Relaxed structures: BaFCl

One point defect at a time was put into BaFCl: Ba interstitial; H interstitial. The perfect cell has 24 atoms. Its lattice was held, and the atoms relaxed.

A neutral Ba interstitial in BaFCl (P4/nmm), 24-atom cell, relaxed in PBE (doubtful: the result may have an error that comes from the set-up or the analysis):
25
Lattice="0 8.8624 0 -8.8624 0 0 4.4312 4.4312 7.3277" pbc="T T T"
F -2.127 2.118 0.136
F -4.368 4.064 0.234
F 0.113 4.059 0.244
F -6.551 1.938 0.257
Ba -2.13 4.31 1.533
Ba -2.127 8.782 1.488
Ba -6.557 4.187 1.572
Ba -6.554 8.86 2.088
Cl -4.269 6.708 2.171
Cl 0.011 6.708 2.189
Cl -4.283 2.048 2.927
Cl 0.031 2.04 2.921
Cl 2.314 5.851 4.129
Cl -2.12 4.588 4.549
Cl -2.13 8.549 4.726
Ba 2.299 3.11 4.941
Cl 2.307 8.906 5.145
Ba -4.232 6.513 5.93
Ba -0.011 6.52 5.917
Ba -3.87 10.696 6.315
Ba -0.399 10.703 6.312
F 0.68 4.237 6.737
F 3.923 4.232 6.738
F -2.138 12.272 7.249
F 2.307 10.877 7.317

A neutral H interstitial in BaFCl (P4/nmm), 24-atom cell, spin-polarized, relaxed in PBE:
{"group": "I-4m2", "cell": {"a": 8.862, "c": 14.655}, "sites": [["Ba", "8i", 0, 0.2494, 0.103], ["Ba", "8i", 0, 0.2512, 0.6011], ["Cl", "8i", 0, 0.2399, 0.325], ["Cl", "8i", 0, 0.251, 0.8237], ["F", "2a", 0, 0, 0], ["F", "2b", 0, 0, 0.5], ["F", "4f", 0, 0.5, 0.0027], ["F", "8g", 0.2488, 0.2488, 0], ["H", "2c", 0, 0.5, 0.25]]}
